Relaxed structures: TiMo5

A uniaxial stress strained TiMo5 along [100]. Positive strain is tensile. The atoms and the rest of the lattice relaxed, so that the only stress is the imposed one.

TiMo5 (P4/mmm), -2% uniaxial strain along [100], relaxed in PBE (VASP):
{"group": "Pmmm", "cell": {"a": 3.094, "b": 3.173, "c": 9.578}, "sites": [["Mo", "1c", 0, 0, 0.5], ["Mo", "2q", 0, 0, 0.1706], ["Mo", "2t", 0.5, 0.5, 0.3325], ["Ti", "1f", 0.5, 0.5, 0]]}

TiMo5 (P4/mmm), -1% uniaxial strain along [100], relaxed in PBE (VASP):
{"group": "Pmmm", "cell": {"a": 3.125, "b": 3.165, "c": 9.552}, "sites": [["Mo", "1c", 0, 0, 0.5], ["Mo", "2q", 0, 0, 0.1706], ["Mo", "2t", 0.5, 0.5, 0.3324], ["Ti", "1f", 0.5, 0.5, 0]]}

TiMo5 (P4/mmm), +1% uniaxial strain along [100], relaxed in PBE (VASP):
{"group": "Pmmm", "cell": {"a": 3.149, "b": 3.188, "c": 9.494}, "sites": [["Mo", "1c", 0, 0, 0.5], ["Mo", "2q", 0, 0, 0.1706], ["Mo", "2t", 0.5, 0.5, 0.3324], ["Ti", "1f", 0.5, 0.5, 0]]}

TiMo5 (P4/mmm), +2% uniaxial strain along [100], relaxed in PBE (VASP):
{"group": "Pmmm", "cell": {"a": 3.141, "b": 3.22, "c": 9.465}, "sites": [["Mo", "1c", 0, 0, 0.5], ["Mo", "2q", 0, 0, 0.1705], ["Mo", "2t", 0.5, 0.5, 0.3324], ["Ti", "1f", 0.5, 0.5, 0]]}

TiMo5 (P4/mmm), +2% uniaxial strain along [100], other dimensions held, relaxed in PBE (VASP):
{"group": "Pmmm", "cell": {"a": 3.157, "b": 3.22, "c": 9.523}, "sites": [["Mo", "1c", 0, 0, 0.5], ["Mo", "2q", 0, 0, 0.171], ["Mo", "2t", 0.5, 0.5, 0.3326], ["Ti", "1f", 0.5, 0.5, 0]]}
